Relaxed structures: MoN

In MoN, one Mo atom in 18 was replaced by Co, Zn or Ru. All runs used one cell of 36 atoms, in which the atoms and the lattice relaxed.

Co substituting for Mo in MoN (P3m1), 1 in 18, relaxed in r2SCAN:
36
Lattice="4.2807 -2.4716 5.686 0 -4.9431 -5.6859 4.2807 2.4716 -5.686" pbc="T T T"
Mo 4.265 -2.472 -8.567
N 2.854 -3.269 -7.218
N 5.71 -3.295 -7.087
N 4.275 -0.822 -7.134
Mo 4.279 -2.476 -5.727
Mo 7.135 -2.473 -5.663
Mo 2.854 -0.001 -5.665
Co 2.854 -4.942 -5.203
N 5.699 -3.302 -4.286
N 4.272 -0.819 -4.298
N 2.854 -3.275 -4.233
Mo 5.725 -4.944 -2.881
Mo 1.419 -2.459 -2.881
Mo 4.29 -2.459 -2.881
Mo 5.7 -0.016 -2.881
Mo 2.854 -4.944 -2.808
Mo 7.135 -2.473 -2.837
Mo 2.854 -0.001 -2.79
N 1.404 -0.839 -1.532
N 4.305 -0.839 -1.532
N 4.279 -5.767 -1.401
N 2.854 -3.299 -1.401
N 5.714 -3.293 -1.448
N 7.135 -0.832 -1.448
Mo 5.711 -4.948 -0.041
Mo 1.429 -2.469 -0.04
Mo 4.279 -2.469 -0.04
Mo 5.703 -0.001 -0.041
N 4.29 -5.773 1.4
N 2.854 -3.287 1.4
N 5.718 -3.291 1.388
N 7.135 -0.836 1.388
N 1.41 -0.835 1.452
N 4.299 -0.835 1.452
Mo 4.289 -2.487 2.805
Mo 4.286 -2.473 5.645

Co substituting for Mo in MoN (P3m1), 1 in 18, relaxed in PBEsol:
36
Lattice="4.2558 -2.4571 5.6496 0 -4.9141 -5.6495 4.2558 2.4571 -5.6496" pbc="T T T"
Mo 4.241 -2.457 -8.51
N 2.838 -3.253 -7.162
N 4.25 -0.816 -7.085
N 5.676 -3.276 -7.047
Mo 4.251 -2.464 -5.688
Mo 7.093 -2.458 -5.631
Mo 2.838 -0.001 -5.627
Co 2.838 -4.916 -5.204
N 5.665 -3.283 -4.26
N 4.249 -0.816 -4.267
N 2.838 -3.258 -4.206
Mo 5.69 -4.914 -2.861
Mo 1.411 -2.445 -2.861
Mo 4.264 -2.445 -2.861
Mo 5.668 -0.015 -2.861
Mo 2.838 -4.915 -2.8
Mo 7.093 -2.458 -2.821
Mo 2.838 -0.001 -2.773
N 1.399 -0.832 -1.513
N 4.277 -0.832 -1.513
N 4.255 -5.733 -1.397
N 2.838 -3.278 -1.398
N 5.681 -3.273 -1.436
N 7.093 -0.827 -1.436
Mo 5.68 -4.921 -0.039
Mo 1.422 -2.45 -0.039
Mo 4.254 -2.45 -0.039
Mo 5.667 -0.003 -0.039
N 4.266 -5.74 1.389
N 2.838 -3.265 1.389
N 5.682 -3.273 1.383
N 1.402 -0.83 1.444
N 4.273 -0.83 1.444
N 7.093 -0.828 1.383
Mo 4.263 -2.472 2.789
Mo 4.264 -2.46 5.611

Zn substituting for Mo in MoN (P3m1), 1 in 18, relaxed in r2SCAN:
{"group": "R3m", "cell": {"a": 8.585, "c": 17.035}, "sites": [["Mo", "3a", 0, 0, 0.0007], ["Mo", "3a", 0, 0, 0.1688], ["Mo", "3a", 0, 0, 0.4996], ["Mo", "3a", 0, 0, 0.6662], ["Mo", "3a", 0, 0, 0.8323], ["Mo", "18c", 0.0001, 0.3366, 0.3331], ["Mo", "18c", 0.0009, 0.3337, 0.8332], ["N", "9b", 0.2206, 0.1103, 0.0836], ["N", "9b", 0.2207, 0.1103, 0.9137], ["N", "9b", 0.2208, 0.4415, 0.9137], ["N", "9b", 0.2212, 0.4424, 0.0881], ["N", "9b", 0.2217, 0.4435, 0.4153], ["N", "9b", 0.2218, 0.4436, 0.2521], ["Zn", "3a", 0, 0, 0.3344]]}

Zn substituting for Mo in MoN (P3m1), 1 in 18, relaxed in PBEsol:
{"group": "R3m", "cell": {"a": 8.534, "c": 16.941}, "sites": [["Mo", "3a", 0, 0, 0.0007], ["Mo", "3a", 0, 0, 0.1687], ["Mo", "3a", 0, 0, 0.4996], ["Mo", "3a", 0, 0, 0.6661], ["Mo", "3a", 0, 0, 0.8323], ["Mo", "18c", 0.0008, 0.3335, 0.8332], ["Mo", "18c", 0.003, 0.3335, 0.6665], ["N", "9b", 0.2205, 0.441, 0.9137], ["N", "9b", 0.2207, 0.1103, 0.914], ["N", "9b", 0.2208, 0.1104, 0.0838], ["N", "9b", 0.221, 0.442, 0.0879], ["N", "9b", 0.2217, 0.4433, 0.2519], ["N", "9b", 0.2217, 0.4435, 0.4153], ["Zn", "3a", 0, 0, 0.3343]]}

Ru substituting for Mo in MoN (P3m1), 1 in 18, relaxed in r2SCAN:
36
Lattice="4.291 -2.4774 5.7078 0 -4.9545 -5.7077 4.291 2.4774 -5.7078" pbc="T T T"
Mo 4.261 -2.465 -8.594
N 2.855 -3.26 -7.272
N 5.726 -3.297 -7.092
N 4.279 -0.821 -7.135
Mo 4.279 -2.487 -5.745
Mo 7.146 -2.477 -5.663
Mo 2.855 0 -5.67
Ru 2.855 -4.957 -5.35
N 5.71 -3.307 -4.298
N 4.286 -0.826 -4.318
N 2.855 -3.228 -4.194
Mo 5.74 -4.943 -2.886
Mo 1.403 -2.462 -2.886
Mo 4.307 -2.462 -2.886
Mo 5.714 -0.027 -2.886
Mo 2.855 -4.954 -2.804
Mo 7.146 -2.477 -2.828
Mo 2.855 0.001 -2.809
N 1.389 -0.847 -1.563
N 4.322 -0.847 -1.563
N 4.276 -5.775 -1.385
N 2.855 -3.314 -1.385
N 5.723 -3.299 -1.428
N 7.146 -0.834 -1.428
Mo 5.723 -4.964 -0.037
Mo 1.429 -2.466 -0.037
Mo 4.282 -2.466 -0.037
Mo 5.705 -0.002 -0.037
N 4.292 -5.784 1.41
N 2.855 -3.295 1.41
N 5.716 -3.304 1.39
N 7.146 -0.826 1.39
N 1.358 -0.864 1.513
N 4.353 -0.864 1.513
Mo 4.288 -2.504 2.822
Mo 4.297 -2.48 5.67

Ru substituting for Mo in MoN (P3m1), 1 in 18, relaxed in PBEsol:
36
Lattice="4.2641 -2.462 5.6712 0 -4.9241 -5.6712 4.2641 2.462 -5.6712" pbc="T T T"
Mo 4.241 -2.451 -8.538
N 2.838 -3.237 -7.21
N 5.686 -3.28 -7.058
N 4.251 -0.816 -7.084
Mo 4.249 -2.472 -5.707
Mo 7.102 -2.462 -5.629
Mo 2.838 0 -5.627
Ru 2.838 -4.925 -5.371
N 5.674 -3.286 -4.27
N 4.26 -0.821 -4.28
N 2.838 -3.221 -4.178
Mo 5.699 -4.914 -2.867
Mo 1.398 -2.451 -2.867
Mo 4.277 -2.451 -2.867
Mo 5.68 -0.021 -2.867
Mo 2.838 -4.924 -2.786
Mo 7.102 -2.462 -2.808
Mo 2.838 0 -2.779
N 1.377 -0.843 -1.539
N 4.298 -0.843 -1.539
N 4.254 -5.742 -1.387
N 2.838 -3.289 -1.388
N 5.688 -3.278 -1.413
N 7.102 -0.829 -1.413
Mo 5.69 -4.934 -0.036
Mo 1.42 -2.449 -0.036
Mo 4.255 -2.449 -0.036
Mo 5.667 -0.003 -0.036
N 4.265 -5.748 1.402
N 2.838 -3.275 1.401
N 5.68 -3.283 1.391
N 7.102 -0.82 1.39
N 1.363 -0.851 1.494
N 4.312 -0.851 1.494
Mo 4.259 -2.483 2.804
Mo 4.272 -2.465 5.635
